Triclinic Ba4Sr2Se3Te3 from first principles

This crystal was derived from Ba2SeTe (R-3m) by replacing 33.3% of the Ba by Sr in an ordered pattern.

How was it computed?
Structure relaxed by r2SCAN in a DFT program. Also run on that structure: the hybrid HSE06. Relaxed separately: PBEsol.

Computing times, on virtual CPUs of a shared AMD EPYC server
Method | k-points | One run
r2SCAN | 4×4×3 | 1.8 min on 2 CPUs
PBEsol | 4×4×3 | 1.8 min on 1 CPU
r2SCAN+rVV10 | 4×4×3 | 61 s on 2 CPUs
HSE06 | 2×2×2 | 42 s on 2 CPUs
DSH | 2×2×2 | 99 s on 2 CPUs
One run is the wall time to compute the 12-atom cell from scratch, at fixed geometry with those k-points, plus any analysis of its bands, orbitals and charges, which differs between methods. One run of DSH leaves out the run for its permittivity.

Spin-orbit coupling is left out of the properties listed below, though the crystal holds Te.

Where are the atoms?
{"space_group": "P-1 (No. 2)", "abc_angstrom": [8.245, 8.245, 8.259], "angles": [70.64, 80.49, 60.01], "sites": [["Se", "2i", 0.6588, 0.1833, 0.5], ["Se", "1g", 0, 0.5, 0.5], ["Te", "2i", 0.3398, 0.3408, 0.0008], ["Te", "1a", 0, 0, 0], ["Sr", "2i", 0.3335, 0.5794, 0.2651], ["Ba", "2i", 0.3336, 0.0897, 0.7354], ["Ba", "2i", 0.0024, 0.2443, 0.265]]}

What is known of its stability?
At 0 K, r2SCAN finds no imaginary vibration at the zone centre. Its r2SCAN energy of mixing from Ba2SeTe and Sr2SeTe in the R-3m structure is +13 meV/atom.

What does the calculation predict?
Property | Method and value
Band gap (eV) | r2SCAN gives 2.08, HSE06 gives 2.45, PBEsol gives 1.53
Formation energy (eV/atom) | r2SCAN gives −2.215, PBEsol gives −1.904
Volume per atom (Å³) | r2SCAN gives 38.23, PBEsol gives 36.50
Mean static permittivity | r2SCAN gives 12.0, PBEsol gives 13.2

In r2SCAN the gap is indirect; the valence edge is mainly Te p and Se p; the conduction edge is mainly Ba d and Sr d.